Relaxed structures: In3Ga2AlAsN5

Hydrostatic pressure was applied to In3Ga2AlAsN5. The atoms and the lattice relaxed at each pressure.

In3Ga2AlAsN5 (P3m1), at 2 GPa, relaxed in PBEsol:
{"group": "P3m1", "cell": {"a": 3.429, "c": 34.759}, "sites": [["Al", "1a", 0, 0, 0.1673], ["Al", "1a", 0, 0, 0.4284], ["As", "1c", "2/3", "1/3", 0.3916], ["As", "1c", "2/3", "1/3", 0.8928], ["Ga", "1a", 0, 0, 0.6665], ["Ga", "1a", 0, 0, 0.9288], ["Ga", "1c", "2/3", "1/3", 0.3206], ["Ga", "1c", "2/3", "1/3", 0.8212], ["In", "1b", "1/3", "2/3", 0.0063], ["In", "1b", "1/3", "2/3", 0.243], ["In", "1b", "1/3", "2/3", 0.5047], ["In", "1b", "1/3", "2/3", 0.7436], ["In", "1c", "2/3", "1/3", 0.0902], ["In", "1c", "2/3", "1/3", 0.5884], ["N", "1a", 0, 0, 0.221], ["N", "1a", 0, 0, 0.4812], ["N", "1a", 0, 0, 0.722], ["N", "1a", 0, 0, 0.9832], ["N", "1b", "1/3", "2/3", 0.0673], ["N", "1b", "1/3", "2/3", 0.306], ["N", "1b", "1/3", "2/3", 0.5656], ["N", "1b", "1/3", "2/3", 0.8069], ["N", "1c", "2/3", "1/3", 0.1528], ["N", "1c", "2/3", "1/3", 0.6506]]}

In3Ga2AlAsN5 (P3m1), at 4 GPa, relaxed in PBEsol:
{"group": "P3m1", "cell": {"a": 3.411, "c": 34.621}, "sites": [["Al", "1a", 0, 0, 0.1673], ["Al", "1a", 0, 0, 0.4283], ["As", "1c", "2/3", "1/3", 0.3914], ["As", "1c", "2/3", "1/3", 0.8926], ["Ga", "1a", 0, 0, 0.6665], ["Ga", "1a", 0, 0, 0.9287], ["Ga", "1c", "2/3", "1/3", 0.3206], ["Ga", "1c", "2/3", "1/3", 0.8213], ["In", "1b", "1/3", "2/3", 0.0063], ["In", "1b", "1/3", "2/3", 0.2431], ["In", "1b", "1/3", "2/3", 0.5047], ["In", "1b", "1/3", "2/3", 0.7438], ["In", "1c", "2/3", "1/3", 0.0903], ["In", "1c", "2/3", "1/3", 0.5885], ["N", "1a", 0, 0, 0.221], ["N", "1a", 0, 0, 0.4811], ["N", "1a", 0, 0, 0.722], ["N", "1a", 0, 0, 0.983], ["N", "1b", "1/3", "2/3", 0.0673], ["N", "1b", "1/3", "2/3", 0.3061], ["N", "1b", "1/3", "2/3", 0.5656], ["N", "1b", "1/3", "2/3", 0.807], ["N", "1c", "2/3", "1/3", 0.1529], ["N", "1c", "2/3", "1/3", 0.6507]]}

In3Ga2AlAsN5 (P3m1), at 8 GPa, relaxed in PBEsol:
{"group": "P3m1", "cell": {"a": 3.379, "c": 34.376}, "sites": [["Al", "1a", 0, 0, 0.1672], ["Al", "1a", 0, 0, 0.4281], ["As", "1c", "2/3", "1/3", 0.391], ["As", "1c", "2/3", "1/3", 0.8921], ["Ga", "1a", 0, 0, 0.6665], ["Ga", "1a", 0, 0, 0.9285], ["Ga", "1c", "2/3", "1/3", 0.3206], ["Ga", "1c", "2/3", "1/3", 0.8214], ["In", "1b", "1/3", "2/3", 0.0063], ["In", "1b", "1/3", "2/3", 0.2433], ["In", "1b", "1/3", "2/3", 0.5047], ["In", "1b", "1/3", "2/3", 0.744], ["In", "1c", "2/3", "1/3", 0.0905], ["In", "1c", "2/3", "1/3", 0.5887], ["N", "1a", 0, 0, 0.221], ["N", "1a", 0, 0, 0.4809], ["N", "1a", 0, 0, 0.7221], ["N", "1a", 0, 0, 0.9828], ["N", "1b", "1/3", "2/3", 0.0673], ["N", "1b", "1/3", "2/3", 0.3062], ["N", "1b", "1/3", "2/3", 0.5656], ["N", "1b", "1/3", "2/3", 0.8072], ["N", "1c", "2/3", "1/3", 0.1531], ["N", "1c", "2/3", "1/3", 0.6509]]}
